Relaxed structures: Cr2HfZrN4

In Cr2HfZrN4, one Cr atom in 8 (site 1 of 2) was replaced by Ni or W. All runs used one cell of 32 atoms, in which the atoms and the lattice relaxed.

Cr2HfZrN4 (R3m), spin-polarized, relaxed in PBEsol:
{"group": "R3m", "cell": {"a": 3.099, "c": 28.981}, "sites": [["Cr", "3a", 0, 0, 0.6223], ["Cr", "3a", 0, 0, 0.8759], ["Hf", "3a", 0, 0, 0.3694], ["N", "3a", 0, 0, 0.2507], ["N", "3a", 0, 0, 0.5098], ["N", "3a", 0, 0, 0.7487], ["N", "3a", 0, 0, 0.9926], ["Zr", "3a", 0, 0, 0.1305]]}

Cr2HfZrN4 (R3m), spin-polarized, relaxed in r2SCAN (doubtful):
{"group": "R3m", "cell": {"a": 3.108, "c": 30.002}, "sites": [["Cr", "3a", 0, 0, 0.1227], ["Cr", "3a", 0, 0, 0.378], ["Hf", "3a", 0, 0, 0.6282], ["N", "3a", 0, 0, 0.0053], ["N", "3a", 0, 0, 0.2522], ["N", "3a", 0, 0, 0.4924], ["N", "3a", 0, 0, 0.749], ["Zr", "3a", 0, 0, 0.8723]]}

Ni substituting for Cr (site 1 of 2) in Cr2HfZrN4 (R3m), 1 in 8, spin-polarized, relaxed in PBEsol:
{"group": "R3m", "cell": {"a": 6.216, "c": 28.93}, "sites": [["Cr", "3a", 0, 0, 0.6227], ["Cr", "9b", 0.0015, 0.5008, 0.6205], ["Cr", "9b", 0.1669, 0.3339, 0.2087], ["Hf", "3a", 0, 0, 0.3699], ["Hf", "9b", 0.1667, 0.3335, 0.703], ["N", "3a", 0, 0, 0.2506], ["N", "3a", 0, 0, 0.51], ["N", "3a", 0, 0, 0.7492], ["N", "3a", 0, 0, 0.9926], ["N", "9b", 0.0029, 0.5015, 0.9935], ["N", "9b", 0.0127, 0.5064, 0.2516], ["N", "9b", 0.1672, 0.3344, 0.0821], ["N", "9b", 0.169, 0.338, 0.8418], ["Ni", "3a", 0, 0, 0.879], ["Zr", "3a", 0, 0, 0.1292], ["Zr", "9b", 0.1667, 0.3334, 0.4645]]}

Ni substituting for Cr (site 1 of 2) in Cr2HfZrN4 (R3m), 1 in 8, spin-polarized, relaxed in r2SCAN (doubtful):
{"group": "R3m", "cell": {"a": 6.232, "c": 29.949}, "sites": [["Cr", "3a", 0, 0, 0.3775], ["Cr", "9b", 0.0011, 0.5006, 0.1229], ["Cr", "9b", 0.1674, 0.3348, 0.7121], ["Hf", "3a", 0, 0, 0.6282], ["Hf", "9b", 0.0002, 0.5001, 0.6281], ["N", "3a", 0, 0, 0.0054], ["N", "3a", 0, 0, 0.252], ["N", "3a", 0, 0, 0.4924], ["N", "3a", 0, 0, 0.7492], ["N", "9b", 0.0013, 0.5007, 0.2519], ["N", "9b", 0.0067, 0.5034, 0.4939], ["N", "9b", 0.1677, 0.3355, 0.3381], ["N", "9b", 0.1712, 0.3424, 0.0816], ["Ni", "3a", 0, 0, 0.121], ["Zr", "3a", 0, 0, 0.8732], ["Zr", "9b", 0.0013, 0.5006, 0.8718]]}

W substituting for Cr (site 1 of 2) in Cr2HfZrN4 (R3m), 1 in 8, spin-polarized, relaxed in PBEsol:
{"group": "R3m", "cell": {"a": 6.192, "c": 29.276}, "sites": [["Cr", "3a", 0, 0, 0.6232], ["Cr", "9b", 0.0015, 0.5007, 0.6217], ["Cr", "9b", 0.0027, 0.5014, 0.8752], ["Hf", "3a", 0, 0, 0.3699], ["Hf", "9b", 0.1675, 0.3349, 0.7033], ["N", "3a", 0, 0, 0.2501], ["N", "3a", 0, 0, 0.5093], ["N", "3a", 0, 0, 0.7479], ["N", "3a", 0, 0, 0.9929], ["N", "9b", 0.0018, 0.5009, 0.9927], ["N", "9b", 0.0032, 0.5016, 0.5092], ["N", "9b", 0.0108, 0.5054, 0.2517], ["N", "9b", 0.1668, 0.3337, 0.0813], ["W", "3a", 0, 0, 0.8873], ["Zr", "3a", 0, 0, 0.1288], ["Zr", "9b", 0.0022, 0.5011, 0.1286]]}

W substituting for Cr (site 1 of 2) in Cr2HfZrN4 (R3m), 1 in 8, spin-polarized, relaxed in r2SCAN:
{"group": "R3m", "cell": {"a": 6.226, "c": 30.016}, "sites": [["Cr", "3a", 0, 0, 0.3775], ["Cr", "9b", 0.1669, 0.3338, 0.4565], ["Cr", "9b", 0.1678, 0.3355, 0.7118], ["Hf", "3a", 0, 0, 0.6286], ["Hf", "9b", 0.0012, 0.5006, 0.6281], ["N", "3a", 0, 0, 0.0056], ["N", "3a", 0, 0, 0.2528], ["N", "3a", 0, 0, 0.4924], ["N", "3a", 0, 0, 0.7495], ["N", "9b", 0.0013, 0.5006, 0.2526], ["N", "9b", 0.0017, 0.5008, 0.4922], ["N", "9b", 0.1672, 0.3343, 0.3388], ["N", "9b", 0.1712, 0.3424, 0.0816], ["W", "3a", 0, 0, 0.1169], ["Zr", "3a", 0, 0, 0.8732], ["Zr", "9b", 0.1669, 0.3338, 0.2062]]}
